Relaxed structures: ZrSn4S7Se3

One point defect at a time was put into ZrSn4S7Se3: Se-on-Sn antisite (site 1 of 4); S interstitial. The perfect cell has 45 atoms. Its lattice was held, and the atoms relaxed.

A neutral Se-on-Sn antisite (site 1 of 4) in ZrSn4S7Se3 (P3m1), 45-atom cell, relaxed in r2SCAN+D3(BJ):
{"group": "P31m", "cell": {"a": 6.42, "c": 30.058}, "sites": [["S", "3c", 0, 0.3303, 0.0502], ["S", "3c", 0, 0.3329, 0.2457], ["S", "3c", 0, 0.3339, 0.8557], ["S", "3c", 0, 0.666, 0.1495], ["S", "3c", 0, 0.6666, 0.3454], ["S", "3c", 0, 0.6667, 0.5498], ["S", "3c", 0, 0.6693, 0.9546], ["Se", "1a", 0, 0, 0.0024], ["Se", "3c", 0, 0.3333, 0.4472], ["Se", "3c", 0, 0.3334, 0.6505], ["Se", "3c", 0, 0.6671, 0.7539], ["Sn", "1a", 0, 0, 0.1974], ["Sn", "1a", 0, 0, 0.3937], ["Sn", "1a", 0, 0, 0.8076], ["Sn", "2b", "1/3", "2/3", 0.0024], ["Sn", "2b", "1/3", "2/3", 0.1977], ["Sn", "2b", "1/3", "2/3", 0.3938], ["Sn", "2b", "1/3", "2/3", 0.8073], ["Zr", "1a", 0, 0, 0.5963], ["Zr", "2b", "1/3", "2/3", 0.5963]]}

A neutral Se-on-Sn antisite (site 1 of 4) in ZrSn4S7Se3 (P3m1), 45-atom cell, relaxed in rVV10:
{"group": "P31m", "cell": {"a": 6.555, "c": 29.579}, "sites": [["S", "3c", 0, 0.3308, 0.0525], ["S", "3c", 0, 0.3327, 0.247], ["S", "3c", 0, 0.3344, 0.8592], ["S", "3c", 0, 0.6657, 0.1472], ["S", "3c", 0, 0.6666, 0.3419], ["S", "3c", 0, 0.6667, 0.5491], ["S", "3c", 0, 0.6691, 0.9532], ["Se", "1a", 0, 0, 0.0028], ["Se", "3c", 0, 0.3333, 0.4477], ["Se", "3c", 0, 0.3334, 0.6518], ["Se", "3c", 0, 0.6674, 0.7533], ["Sn", "1a", 0, 0, 0.1968], ["Sn", "1a", 0, 0, 0.392], ["Sn", "1a", 0, 0, 0.8093], ["Sn", "2b", "1/3", "2/3", 0.0029], ["Sn", "2b", "1/3", "2/3", 0.1972], ["Sn", "2b", "1/3", "2/3", 0.392], ["Sn", "2b", "1/3", "2/3", 0.8089], ["Zr", "1a", 0, 0, 0.5962], ["Zr", "2b", "1/3", "2/3", 0.5961]]}

A neutral S interstitial in ZrSn4S7Se3 (P3m1), 45-atom cell, relaxed in r2SCAN+D3(BJ):
46
Lattice="0 -6.42 0 -5.5599 -3.21 0 0 0 -30.058" pbc="T T T"
S -5.555 -7.531 -28.741
S -3.702 -4.321 -28.741
S -1.848 -1.111 -28.741
S -1.948 -5.471 -25.853
S -3.799 -2.266 -25.853
S -0.097 -2.266 -25.853
Sn -3.806 -6.551 -24.408
Sn -1.952 -3.339 -24.399
Sn -0.101 -0.129 -24.408
Se -3.816 -4.417 -22.803
Se -0.102 -4.415 -22.8
Se -1.958 -1.2 -22.8
Se -2.158 -5.486 -19.782
Se -3.887 -2.495 -19.783
Se -0.293 -2.412 -19.715
Zr -4.003 -6.785 -18.311
Zr -0.372 -0.23 -18.304
Zr -2.264 -3.553 -17.865
S -0.195 -4.458 -16.773
S -2.016 -1.306 -16.773
S -3.308 -5.346 -16.286
S -4.334 -3.557 -16.282
Se -3.461 -8.403 -13.286
Se -5.334 -5.211 -13.289
Se -1.602 -5.2 -13.283
Sn -5.322 -9.483 -11.686
Sn -3.468 -6.276 -11.687
Sn -1.615 -3.064 -11.674
S -5.323 -7.349 -10.229
S -1.618 -7.346 -10.231
S -3.478 -4.141 -10.24
S -5.431 -5.29 -7.349
S -1.725 -5.289 -7.35
S -3.577 -2.08 -7.35
Sn -3.583 -6.364 -5.908
Sn -5.436 -3.154 -5.908
Sn -1.73 -3.154 -5.907
S -5.441 -7.439 -4.466
S -3.588 -4.228 -4.465
S -1.735 -1.018 -4.466
S -5.545 -5.382 -1.567
S -1.838 -5.382 -1.567
S -3.692 -2.172 -1.567
Sn -3.697 -6.457 -0.126
Sn -5.55 -3.247 -0.126
Sn -1.843 -3.247 -0.125

A neutral S interstitial in ZrSn4S7Se3 (P3m1), 45-atom cell, relaxed in rVV10:
46
Lattice="0 -6.5547 0 -5.6765 -3.2773 0 0 0 -29.579" pbc="T T T"
S -5.674 -7.692 -28.247
S -3.783 -4.415 -28.247
S -1.891 -1.137 -28.247
S -1.985 -5.584 -25.546
S -3.873 -2.313 -25.546
S -0.096 -2.313 -25.546
Sn -3.885 -6.691 -24.073
Sn -1.992 -3.411 -24.058
Sn -0.103 -0.133 -24.072
Se -3.899 -4.515 -22.425
Se -0.104 -4.512 -22.422
Se -2 -1.229 -22.422
Se -2.191 -5.602 -19.506
Se -3.958 -2.547 -19.506
Se -0.27 -2.45 -19.439
Zr -4.082 -6.937 -18.021
Zr -0.381 -0.235 -18.011
Zr -2.304 -3.629 -17.57
S -0.194 -4.548 -16.483
S -2.048 -1.34 -16.482
S -3.368 -5.454 -15.992
S -4.409 -3.634 -15.986
Se -3.539 -8.576 -13.085
Se -5.465 -5.325 -13.089
Se -1.639 -5.306 -13.08
Sn -5.443 -9.682 -11.447
Sn -3.551 -6.41 -11.449
Sn -1.658 -3.128 -11.427
S -5.444 -7.506 -9.956
S -1.664 -7.501 -9.958
S -3.565 -4.233 -9.971
S -5.543 -5.395 -7.273
S -1.76 -5.394 -7.274
S -3.65 -2.119 -7.274
Sn -3.659 -6.494 -5.803
Sn -5.551 -3.217 -5.803
Sn -1.767 -3.217 -5.801
S -5.559 -7.595 -4.332
S -3.668 -4.317 -4.33
S -1.775 -1.038 -4.331
S -5.66 -5.493 -1.611
S -1.875 -5.492 -1.611
S -3.767 -2.216 -1.611
Sn -3.775 -6.592 -0.141
Sn -5.667 -3.315 -0.141
Sn -1.883 -3.315 -0.14
